Crystal record: Ta2CuAgS4 (P3m1)

Ta2CuAgS4 was derived from TaCuS2 (P63mc) by making a 1 + 1 superlattice of Cu and Ag (0001) planes (on the ordered crystal's own axes).

Method
PBE: plane-wave DFT (VASP), gave the structure
MACE-MPA-0: machine-learned potential, relaxed for itself

Computing times, on virtual CPUs of a shared server
Method | k-points | One run
PBE (VASP) | 12×12×3 | 1.9 min on 2 CPUs
r2SCAN (VASP) | 12×12×3 | 9.9 min on 4 CPUs
MACE-MPA-0 | n/a | under 1 s on 1 CPU
One run is the wall time to compute the 8-atom cell from scratch, at fixed geometry with those k-points, plus any analysis of its bands, orbitals and charges, which differs between methods.

A machine-learned potential finds that this structure, once disturbed, distorts and gains at least 22 meV per atom. The density of states is a broadened average over interpolated bands, and can be 20% or more from the value at the Fermi level itself. The formation energy's elemental references include the S8 molecule.

Structure
The crystal is trigonal (P3m1). Its primitive cell in extended XYZ format, in Å:
8
Lattice="3.3646 0 0 -1.6823 2.9138 0 0 0 14.1937" pbc="T T T"
S 1.682 0.971 8.919
S 0 1.943 5.386
S 0 1.943 2.267
S 1.682 0.971 12.067
Ag 1.682 0.971 0.329
Cu 0 1.943 7.594
Ta 1.682 0.971 3.837
Ta 0 1.943 10.528

Properties
Formation energy (eV/atom): PBE gives −0.741, MACE-MPA-0 gives −0.754
Volume per atom (Å³): PBE gives 17.39, MACE-MPA-0 gives 17.67
Density of states within 0.4 eV of E_F (states/eV per atom): PBE gives 0.13

It has no band gap in PBE. Local-orbital vdW-DF-cx in the program SIESTA disagrees on the formation energy, giving −0.980 eV/atom.

Stability
At 0 K, MACE-MPA-0 finds almost no stiffness against one strain.